Relaxed structures: C26H16S2

In C26H16S2, every S atom was replaced by Se or Te. Each began in the structure of C26H16S2, and the atoms and the lattice relaxed within its symmetry.

C26H16S2 (P21/c), relaxed in HSE06+D3 (VASP):
{"group": "P2_1/c", "cell": {"a": 6.808, "b": 10.597, "c": 12.804, "beta": 96.91}, "sites": [["C", "4e", 0.0148, 0.6163, 0.3592], ["C", "4e", 0.0456, 0.2479, 0.9923], ["C", "4e", 0.0657, 0.7189, 0.4264], ["C", "4e", 0.1508, 0.0443, 0.1268], ["C", "4e", 0.1541, 0.5999, 0.2837], ["C", "4e", 0.1622, 0.5051, 0.2087], ["C", "4e", 0.2083, 0.1746, 0.9798], ["C", "4e", 0.2652, 0.0721, 0.0468], ["C", "4e", 0.3025, 0.693, 0.2945], ["C", "4e", 0.3142, 0.5049, 0.1461], ["C", "4e", 0.4369, 0.5062, 0.5361], ["C", "4e", 0.4552, 0.6931, 0.2315], ["C", "4e", 0.4597, 0.5984, 0.1575], ["H", "4e", 0.004, 0.1744, 0.4392], ["H", "4e", 0.0503, 0.068, 0.6998], ["H", "4e", 0.1914, 0.535, 0.6784], ["H", "4e", 0.2933, 0.1959, 0.9159], ["H", "4e", 0.3204, 0.0691, 0.5882], ["H", "4e", 0.421, 0.0957, 0.3912], ["H", "4e", 0.4292, 0.2363, 0.7576], ["H", "4e", 0.4604, 0.5813, 0.5939], ["S", "4e", 0.2754, 0.7031, 0.8962]]}

C26H16S2 (P21/c), relaxed in rVV10 (our DFT code):
{"group": "P2_1/c", "cell": {"a": 6.788, "b": 10.459, "c": 12.633, "beta": 98.12}, "sites": [["C", "4e", 0.0193, 0.6173, 0.3596], ["C", "4e", 0.0399, 0.2477, 0.4891], ["C", "4e", 0.0715, 0.7223, 0.4288], ["C", "4e", 0.1479, 0.0437, 0.1271], ["C", "4e", 0.1584, 0.6002, 0.2835], ["C", "4e", 0.1649, 0.5025, 0.2077], ["C", "4e", 0.2047, 0.1774, 0.9773], ["C", "4e", 0.263, 0.0723, 0.0461], ["C", "4e", 0.3087, 0.6955, 0.2943], ["C", "4e", 0.3172, 0.5016, 0.1442], ["C", "4e", 0.4359, 0.5072, 0.5361], ["C", "4e", 0.4614, 0.695, 0.2306], ["C", "4e", 0.4643, 0.5973, 0.1555], ["H", "4e", 0.0025, 0.6681, 0.065], ["H", "4e", 0.0514, 0.072, 0.6988], ["H", "4e", 0.1896, 0.5373, 0.6801], ["H", "4e", 0.29, 0.1996, 0.913], ["H", "4e", 0.3219, 0.0745, 0.5856], ["H", "4e", 0.4163, 0.094, 0.3937], ["H", "4e", 0.4218, 0.2327, 0.7583], ["H", "4e", 0.4594, 0.5852, 0.5941], ["S", "4e", 0.2846, 0.6971, 0.8989]]}

C26H16S2 (P21/c), relaxed in r2SCAN+D3(BJ) (our DFT code):
{"group": "P2_1/c", "cell": {"a": 6.759, "b": 10.48, "c": 12.642, "beta": 97.96}, "sites": [["C", "4e", 0.019, 0.6157, 0.3604], ["C", "4e", 0.0409, 0.2498, 0.4897], ["C", "4e", 0.0708, 0.7202, 0.4289], ["C", "4e", 0.148, 0.0428, 0.1262], ["C", "4e", 0.1581, 0.5989, 0.2847], ["C", "4e", 0.1649, 0.5025, 0.209], ["C", "4e", 0.2054, 0.176, 0.9778], ["C", "4e", 0.2632, 0.0717, 0.0458], ["C", "4e", 0.308, 0.6936, 0.2957], ["C", "4e", 0.3167, 0.5023, 0.1457], ["C", "4e", 0.4359, 0.5072, 0.5358], ["C", "4e", 0.4605, 0.6937, 0.2322], ["C", "4e", 0.4634, 0.5973, 0.1573], ["H", "4e", 0.0014, 0.6707, 0.0639], ["H", "4e", 0.052, 0.0715, 0.7], ["H", "4e", 0.1894, 0.5377, 0.6785], ["H", "4e", 0.2908, 0.1982, 0.9139], ["H", "4e", 0.3217, 0.0726, 0.5871], ["H", "4e", 0.4176, 0.0945, 0.3919], ["H", "4e", 0.423, 0.2347, 0.7564], ["H", "4e", 0.4591, 0.5845, 0.5933], ["S", "4e", 0.2832, 0.7004, 0.8993]]}

C26H16Se2 (P21/c), relaxed in rVV10 (our DFT code):
{"group": "P2_1/c", "cell": {"a": 7.138, "b": 9.481, "c": 13.549, "beta": 96.73}, "sites": [["C", "4e", 0.0085, 0.6353, 0.3795], ["C", "4e", 0.0544, 0.746, 0.4482], ["C", "4e", 0.0577, 0.2255, 0.476], ["C", "4e", 0.1402, 0.5084, 0.2358], ["C", "4e", 0.1422, 0.6161, 0.3074], ["C", "4e", 0.1548, 0.0557, 0.1129], ["C", "4e", 0.2179, 0.1929, 0.9694], ["C", "4e", 0.2706, 0.0825, 0.0379], ["C", "4e", 0.2799, 0.5037, 0.172], ["C", "4e", 0.2907, 0.716, 0.3144], ["C", "4e", 0.4242, 0.6053, 0.1793], ["C", "4e", 0.4312, 0.7118, 0.2509], ["C", "4e", 0.4373, 0.505, 0.5337], ["H", "4e", 0.0208, 0.1414, 0.4224], ["H", "4e", 0.0291, 0.0711, 0.7302], ["H", "4e", 0.1928, 0.5298, 0.6655], ["H", "4e", 0.276, 0.0791, 0.6159], ["H", "4e", 0.3033, 0.2142, 0.9096], ["H", "4e", 0.4545, 0.2114, 0.7425], ["H", "4e", 0.4585, 0.5852, 0.5918], ["H", "4e", 0.467, 0.1006, 0.3706], ["Se", "4e", 0.2784, 0.6554, 0.9228]]}

C26H16Se2 (P21/c), relaxed in r2SCAN+D3(BJ) (our DFT code):
{"group": "P2_1/c", "cell": {"a": 7.07, "b": 9.584, "c": 13.516, "beta": 96.88}, "sites": [["C", "4e", 0.0086, 0.6331, 0.3792], ["C", "4e", 0.0551, 0.7423, 0.4474], ["C", "4e", 0.0567, 0.2295, 0.4769], ["C", "4e", 0.1411, 0.5087, 0.2359], ["C", "4e", 0.1426, 0.6142, 0.3074], ["C", "4e", 0.1549, 0.0546, 0.1129], ["C", "4e", 0.2171, 0.1901, 0.9701], ["C", "4e", 0.2703, 0.0813, 0.0381], ["C", "4e", 0.2814, 0.5047, 0.1725], ["C", "4e", 0.2915, 0.7129, 0.3149], ["C", "4e", 0.4262, 0.6047, 0.1805], ["C", "4e", 0.4329, 0.7091, 0.2519], ["C", "4e", 0.4375, 0.5049, 0.5336], ["H", "4e", 0.0191, 0.1467, 0.4238], ["H", "4e", 0.0299, 0.0696, 0.7298], ["H", "4e", 0.1933, 0.5296, 0.665], ["H", "4e", 0.2779, 0.0764, 0.6165], ["H", "4e", 0.3022, 0.2109, 0.9104], ["H", "4e", 0.4525, 0.2155, 0.7409], ["H", "4e", 0.4592, 0.5838, 0.5916], ["H", "4e", 0.4644, 0.1002, 0.3689], ["Se", "4e", 0.2783, 0.662, 0.9221]]}

C26H16Te2 (P21/c), relaxed in rVV10 (our DFT code):
{"group": "P2_1/c", "cell": {"a": 7.238, "b": 9.515, "c": 13.954, "beta": 97.7}, "sites": [["C", "4e", 0.0029, 0.64, 0.3886], ["C", "4e", 0.0473, 0.7479, 0.4579], ["C", "4e", 0.0641, 0.2273, 0.4692], ["C", "4e", 0.1231, 0.5078, 0.2504], ["C", "4e", 0.1324, 0.619, 0.3177], ["C", "4e", 0.1595, 0.0608, 0.1066], ["C", "4e", 0.2232, 0.192, 0.9656], ["C", "4e", 0.2562, 0.0047, 0.6872], ["C", "4e", 0.2746, 0.0845, 0.0345], ["C", "4e", 0.2826, 0.7155, 0.32], ["C", "4e", 0.4017, 0.5935, 0.1901], ["C", "4e", 0.4157, 0.7039, 0.2566], ["C", "4e", 0.4397, 0.5027, 0.5332], ["H", "4e", 0.0119, 0.07, 0.7482], ["H", "4e", 0.0276, 0.1454, 0.4153], ["H", "4e", 0.1979, 0.5225, 0.6594], ["H", "4e", 0.246, 0.0912, 0.6354], ["H", "4e", 0.3083, 0.2119, 0.9083], ["H", "4e", 0.4647, 0.5778, 0.5928], ["H", "4e", 0.4688, 0.222, 0.7404], ["H", "4e", 0.4932, 0.084, 0.3587], ["Te", "4e", 0.2879, 0.6391, 0.9346]]}

C26H16Te2 (P21/c), relaxed in r2SCAN+D3(BJ) (our DFT code):
{"group": "P2_1/c", "cell": {"a": 7.186, "b": 9.522, "c": 14.046, "beta": 97.61}, "sites": [["C", "4e", 0.0028, 0.6396, 0.3893], ["C", "4e", 0.0475, 0.747, 0.4577], ["C", "4e", 0.0639, 0.2286, 0.4701], ["C", "4e", 0.122, 0.5101, 0.2516], ["C", "4e", 0.1322, 0.6192, 0.319], ["C", "4e", 0.1594, 0.0606, 0.1055], ["C", "4e", 0.2228, 0.191, 0.9663], ["C", "4e", 0.2546, 0.0012, 0.6887], ["C", "4e", 0.2744, 0.0842, 0.0342], ["C", "4e", 0.2828, 0.7151, 0.3218], ["C", "4e", 0.4008, 0.5961, 0.1922], ["C", "4e", 0.4157, 0.7044, 0.2588], ["C", "4e", 0.4396, 0.5027, 0.5328], ["H", "4e", 0.0105, 0.0669, 0.7489], ["H", "4e", 0.0271, 0.1474, 0.4169], ["H", "4e", 0.1978, 0.5223, 0.6574], ["H", "4e", 0.2435, 0.086, 0.6367], ["H", "4e", 0.3077, 0.2107, 0.9096], ["H", "4e", 0.4644, 0.5773, 0.5916], ["H", "4e", 0.4686, 0.2222, 0.7378], ["H", "4e", 0.4949, 0.0874, 0.3565], ["Te", "4e", 0.2869, 0.642, 0.9344]]}
